Relaxed structures: HgCoC4N4S4

The amount of B in HgCoC4N4S4 was varied, by putting it in place of one C atom in cells of 28 and 14 atoms. In each cell the atoms and the lattice relaxed.

HgCoC4N4S4 (I-4), spin-polarized, relaxed in r2SCAN:
{"group": "I-4", "cell": {"a": 11.099, "c": 4.588}, "sites": [["C", "8g", 0.0743, 0.7223, 0.1117], ["Co", "2d", 0, 0.5, 0.75], ["Hg", "2a", 0, 0, 0], ["N", "8g", 0.0452, 0.6367, 0.9817], ["S", "8g", 0.1179, 0.84, 0.2983]]}

HgCoC4N4S4 (I-4), spin-polarized, relaxed in PBEsol:
{"group": "I-4", "cell": {"a": 10.982, "c": 4.764}, "sites": [["C", "8g", 0.0672, 0.7207, 0.107], ["Co", "2d", 0, 0.5, 0.75], ["Hg", "2a", 0, 0, 0], ["N", "8g", 0.0409, 0.6347, 0.973], ["S", "8g", 0.1069, 0.838, 0.2987]]}

HgCoC4N4S4 (I-4), spin-polarized, relaxed in r2SCAN+rVV10 (doubtful: it relaxed to a cell whose proportions differ from the given one's by over 8%):
{"group": "I-4", "cell": {"a": 11.122, "c": 4.149}, "sites": [["C", "8g", 0.0822, 0.7252, 0.1238], ["Co", "2d", 0, 0.5, 0.75], ["Hg", "2a", 0, 0, 0], ["N", "8g", 0.0489, 0.6383, 0.9935], ["S", "8g", 0.1315, 0.8453, 0.3083]]}

HgCoC4N4S4 (I-4), spin-polarized, relaxed in r2SCAN50:
{"group": "I-4", "cell": {"a": 11.054, "c": 4.796}, "sites": [["C", "8g", 0.0711, 0.7244, 0.1077], ["Co", "2d", 0, 0.5, 0.75], ["Hg", "2a", 0, 0, 0], ["N", "8g", 0.0444, 0.6406, 0.9819], ["S", "8g", 0.1117, 0.8422, 0.2922]]}

B substituting for C in HgCoC4N4S4 (I-4), 12.5% B, spin-polarized, relaxed in r2SCAN:
28
Lattice="-5.5771 5.5378 2.3624 -5.5438 -5.519 -2.3329 -0.0308 0.0552 9.2907" pbc="T T T"
N -4.04 -0.519 -0.066
C -3.086 -0.835 0.529
C -8.033 0.819 0.517
S -6.821 -3.725 0.918
S -1.774 -1.308 1.38
S -9.34 1.319 1.363
C -6.347 -2.428 1.776
C -4.801 2.435 1.843
N -6.014 -1.481 2.378
N -5.123 1.489 2.442
Co -5.644 -0.03 3.567
N -4.013 -0.411 4.5
N -7.006 0.548 4.522
Hg -11.037 0.067 4.722
C -3.075 -0.741 5.116
B -8.044 0.922 5.202
S -6.967 -3.695 5.644
S -4.308 3.796 5.603
S -1.795 -1.231 5.993
S -9.397 1.396 6.131
C -6.443 -2.4 6.49
C -4.771 2.501 6.487
N -6.088 -1.457 7.081
N -5.076 1.561 7.107
Co -5.587 0.045 8.164
N -7.112 0.544 9.219
S -4.34 3.791 10.266
Hg -5.612 5.587 11.629

B substituting for C in HgCoC4N4S4 (I-4), 12.5% B, spin-polarized, relaxed in PBEsol:
28
Lattice="-5.523 5.4866 2.4796 -5.4786 -5.4632 -2.433 -0.0437 0.0817 9.6567" pbc="T T T"
N -4.04 -0.457 -0.115
C -3.088 -0.754 0.51
C -7.947 0.753 0.552
S -6.621 -3.676 0.957
S -1.795 -1.202 1.407
S -9.237 1.199 1.455
C -6.198 -2.387 1.86
C -4.806 2.42 1.953
N -5.898 -1.445 2.502
N -5.073 1.466 2.583
Co -5.531 -0.032 3.689
N -3.953 -0.381 4.646
N -6.913 0.483 4.635
Hg -10.882 0.093 4.928
C -3.022 -0.654 5.316
B -7.924 0.829 5.377
S -4.428 3.753 5.83
S -6.794 -3.594 5.866
S -1.762 -1.071 6.261
S -9.24 1.287 6.382
C -6.342 -2.321 6.789
C -4.853 2.479 6.765
N -6.037 -1.388 7.437
N -5.133 1.547 7.426
Co -5.576 0.08 8.504
Hg -0.061 0.085 9.644
N -7.044 0.539 9.577
S -4.424 3.799 10.696

B substituting for C in HgCoC4N4S4 (I-4), 12.5% B, spin-polarized, relaxed in r2SCAN50:
28
Lattice="-5.6226 5.5624 2.4755 -5.5005 -5.4807 -2.383 -0.0829 0.0517 9.6216" pbc="T T T"
N -4.002 -0.511 -0.012
C -3.056 -0.813 0.555
C -8.061 0.83 0.592
S -6.748 -3.727 0.972
S -1.725 -1.271 1.392
S -9.367 1.307 1.456
C -6.317 -2.434 1.881
C -4.815 2.535 1.912
N -6.028 -1.517 2.5
N -5.102 1.604 2.511
Co -5.59 0.04 3.636
N -4.02 -0.442 4.74
N -7.07 0.632 4.735
C -3.09 -0.736 5.337
B -8.134 0.975 5.403
S -6.908 -3.682 5.89
S -4.392 3.825 5.903
S -1.78 -1.183 6.213
S -9.48 1.407 6.302
C -6.457 -2.381 6.775
C -4.842 2.539 6.812
Hg -5.663 5.571 7.251
N -6.161 -1.454 7.377
N -5.135 1.628 7.437
Co -5.651 0.069 8.527
Hg -0.092 0.057 9.59
N -7.214 0.566 9.628
S -4.46 3.902 10.658

B substituting for C in HgCoC4N4S4 (I-4), 25% B, spin-polarized, relaxed in r2SCAN:
14
Lattice="0.0128 -0.0503 -4.7046 -5.6091 5.4677 -2.2905 5.5737 5.4185 -2.325" pbc="T T T"
N -1.455 5.862 -7.152
C 2.524 4.596 -6.546
B -2.499 6.239 -6.482
S 1.195 9.082 -6.061
S 3.814 4.118 -5.683
S -3.861 6.728 -5.576
C -0.818 3.006 -5.189
C 0.735 7.805 -5.141
N -0.444 3.937 -4.585
N 0.437 6.878 -4.501
Co -0.068 5.365 -3.362
N 1.568 4.972 -2.453
Hg -5.518 5.495 -2.325
S -1.357 1.781 -1.346

B substituting for C in HgCoC4N4S4 (I-4), 25% B, spin-polarized, relaxed in PBEsol:
14
Lattice="-0.0146 -0.0744 -5.0321 -5.6601 5.4461 -2.4545 5.4698 5.2662 -2.4251" pbc="T T T"
C 2.414 4.579 -6.992
B -2.576 5.972 -6.943
S 0.755 8.891 -6.477
S 3.674 4.16 -6.059
S -3.924 6.443 -5.989
C -0.756 2.994 -5.469
C 0.444 7.658 -5.439
N -0.456 3.889 -4.766
N 0.264 6.751 -4.716
Co -0.098 5.284 -3.545
N 1.494 4.934 -2.627
Hg -5.543 5.499 -2.555
N -1.518 5.714 -2.615
S -1.162 1.842 -1.43
